Relaxed structures: In3GaSbAs3

Biaxial strain was applied to In3GaSbAs3 in the (001) plane. Positive strain is tensile. Indices refer to the conventional cell of the ordered crystal (Pm). The atoms and the rest of the lattice relaxed, so that the only stress is the imposed one.

In3GaSbAs3 (Pm), -0.75% biaxial strain in the (001) plane, relaxed in PBE (VASP):
{"group": "Pm", "cell": {"a": 7.13, "b": 4.33, "c": 7.632, "beta": 90.03}, "sites": [["As", "1a", 0.3869, 0, 0.6835], ["As", "1b", 0.3794, 0.5, 0.1459], ["As", "1b", 0.8573, 0.5, 0.8307], ["Ga", "1b", 0.5034, 0.5, 0.8343], ["In", "1a", 0.0096, 0, 0.6857], ["In", "1a", 0.4815, 0, 0.3341], ["In", "1b", 0.0065, 0.5, 0.1461], ["Sb", "1a", 0.8774, 0, 0.3397]]}

In3GaSbAs3 (Pm), -1.5% biaxial strain in the (001) plane, relaxed in PBE (VASP):
{"group": "Pm", "cell": {"a": 7.076, "b": 4.297, "c": 7.672, "beta": 90.02}, "sites": [["As", "1a", 0.3876, 0, 0.6818], ["As", "1b", 0.38, 0.5, 0.144], ["As", "1b", 0.8575, 0.5, 0.8326], ["Ga", "1b", 0.5028, 0.5, 0.8335], ["In", "1a", 0.0095, 0, 0.6862], ["In", "1a", 0.4808, 0, 0.3334], ["In", "1b", 0.0058, 0.5, 0.1465], ["Sb", "1a", 0.878, 0, 0.3419]]}

In3GaSbAs3 (Pm), -2.25% biaxial strain in the (001) plane, relaxed in PBE (VASP):
{"group": "Pm", "cell": {"a": 7.023, "b": 4.264, "c": 7.715, "beta": 90.0}, "sites": [["As", "1a", 0.3883, 0, 0.6796], ["As", "1b", 0.3807, 0.5, 0.1418], ["As", "1b", 0.8577, 0.5, 0.835], ["Ga", "1b", 0.5021, 0.5, 0.8323], ["In", "1a", 0.0092, 0, 0.6872], ["In", "1a", 0.4802, 0, 0.3323], ["In", "1b", 0.0051, 0.5, 0.1473], ["Sb", "1a", 0.8787, 0, 0.3445]]}

In3GaSbAs3 (Pm), -2.25% biaxial strain in the (001) plane, other dimensions held, relaxed in PBE (VASP):
{"group": "Pm", "cell": {"a": 7.023, "b": 4.264, "c": 7.592, "beta": 90.03}, "sites": [["As", "1a", 0.3881, 0, 0.6823], ["As", "1b", 0.3803, 0.5, 0.144], ["As", "1b", 0.8569, 0.5, 0.8317], ["Ga", "1b", 0.5029, 0.5, 0.8333], ["In", "1a", 0.0103, 0, 0.6865], ["In", "1a", 0.4801, 0, 0.334], ["In", "1b", 0.006, 0.5, 0.1462], ["Sb", "1a", 0.8775, 0, 0.342]]}
